TiCo5 (Cmmm)

This crystal was derived from TiIr5 (Cmmm) by replacing Ir by Co.

We optimised the atoms and lattice with plane-wave r2SCAN in our DFT code, keeping the symmetry. We then ran PBEsol+SOC (VASP) on the result. For comparison we relaxed it with PBEsol (our DFT code).

Computing times, on virtual CPUs of a shared AMD EPYC server
Method | k-points | One run
r2SCAN (our DFT code) | 10×10×9 | 2 min on 1 CPU
PBEsol (our DFT code) | 10×10×9 | 73 s on 1 CPU
PBEsol+SOC (VASP) | 10×10×9 | not given
r2SCAN (our DFT code, second run) | 10×10×9 | 71 s on 1 CPU
One run is the wall time to compute the 6-atom cell from scratch, at fixed geometry with those k-points, plus any analysis of its bands, orbitals and charges, which differs between methods.

r2SCAN tends to overstate a metal's moments. The density of states is a broadened average over interpolated bands, and can be 20% or more from the value at the Fermi level itself. Bulk TiCo5 was computed with parallel spins. At its relaxed geometry under PBEsol, the lower of two antiparallel starts ends about 20 meV per magnetic atom higher, and no other order was tried. That test may not hold for r2SCAN, which finds much larger moments.

Property | Method and value
Formation energy (eV/atom) | PBEsol gives −0.170
Spin moment per atom (μB) | PBEsol gives 0.88, PBEsol+SOC gives 0.93
Volume per atom (Å³) | PBEsol gives 10.93
Bulk modulus (GPa) | PBEsol gives 222
Density of states at E_F (states/eV per atom) | PBEsol gives 0.97, PBEsol+SOC gives 1.00
Shear modulus (GPa) | PBEsol gives 105

Local-orbital PBEsol in the program CP2K has no result, as it didn't converge within the allowed steps. The hybrid HSE06 in our DFT code has no result, as its electronic state failed the program's own checks.

At 0 K, r2SCAN finds no imaginary vibration at the zone centre.

The crystal is orthorhombic (Cmmm). Its primitive cell in fractional coordinates:
a, b, c = 5.766, 5.766, 3.573 Å; α, β, γ = 90°, 90°, 144.79°
Ti 0 0 0
Co 0.5 0.5 0.5
Co 0.674 0.326 0
Co 0.326 0.674 0
Co 0.8262 0.1738 0.5
Co 0.1738 0.8262 0.5